Relaxed structures: Mn3Rh

Films of Mn3Rh with (111) faces were cut to different thicknesses. Each has the bulk's composition, and bare surfaces. The in-plane lattice was held at the bulk's, and all atoms relaxed.

Mn3Rh (Pm-3m), relaxed in PBEsol:
{"group": "Pm-3m", "cell": {"a": 3.552}, "sites": [["Mn", "3c", 0, 0.5, 0.5], ["Rh", "1a", 0, 0, 0]]}

The (111) surface of Mn3Rh (Pm-3m), 4.1 Å film, relaxed in PBEsol:
8
Lattice="5.0233 0 0 -2.5116 4.3503 0 0 0 15.0507" pbc="T T F"
Rh 2.512 1.45 6.501
Mn 0 1.395 6.642
Mn -1.303 3.653 6.642
Mn 1.303 3.653 6.642
Mn 1.209 0.698 8.409
Mn 3.815 0.698 8.409
Mn 2.512 2.955 8.409
Rh 0 2.9 8.549

The (111) surface of Mn3Rh (Pm-3m), 6.2 Å film, spin-polarized, relaxed in PBEsol (doubtful):
12
Lattice="5.0233 0 0 -2.5116 4.3503 0 0 0 17.1015" pbc="T T F"
Mn 0 1.423 6.523
Rh 2.512 1.45 6.498
Mn -1.28 3.639 6.523
Mn 1.28 3.639 6.523
Mn 1.256 0.725 8.551
Mn 3.767 0.725 8.551
Rh 0 2.9 8.551
Mn 2.512 2.9 8.551
Rh 0 0 10.604
Mn 2.512 0.027 10.579
Mn 1.28 2.161 10.579
Mn 3.744 2.161 10.579

The (111) surface of Mn3Rh (Pm-3m), 8.2 Å film, relaxed in PBEsol:
16
Lattice="5.0233 0 0 -2.5116 4.3503 0 0 0 19.1522" pbc="T T F"
Rh 2.512 1.45 6.461
Mn 0 1.379 6.614
Mn -1.318 3.661 6.614
Mn 1.318 3.661 6.614
Mn 1.196 0.691 8.441
Mn 3.827 0.691 8.441
Mn 2.512 2.969 8.441
Rh 0 2.9 8.574
Rh 0 0 10.578
Mn -1.196 2.21 10.711
Mn 1.196 2.21 10.711
Mn 0 4.282 10.711
Mn 0 1.521 12.538
Mn -1.194 3.59 12.538
Mn 1.194 3.59 12.538
Rh 2.512 1.45 12.691

The (111) surface of Mn3Rh (Pm-3m), 10.3 Å film, spin-polarized, relaxed in PBEsol (doubtful):
20
Lattice="5.0233 0 0 -2.5116 4.3503 0 0 0 21.203" pbc="T T F"
Mn 0 1.419 6.505
Rh 2.512 1.45 6.458
Mn -1.282 3.641 6.505
Mn 1.282 3.641 6.505
Mn 1.26 0.727 8.49
Mn 3.763 0.727 8.49
Rh 0 2.9 8.519
Mn 2.512 2.895 8.49
Rh 0 0 10.601
Mn 2.512 0 10.601
Mn -1.256 2.175 10.601
Mn 1.256 2.175 10.601
Mn 0 1.455 12.713
Rh 2.512 1.45 12.684
Mn -1.252 3.623 12.713
Mn 1.252 3.623 12.713
Mn 1.229 0.71 14.698
Mn 3.794 0.71 14.698
Rh 0 2.9 14.745
Mn 2.512 2.931 14.698
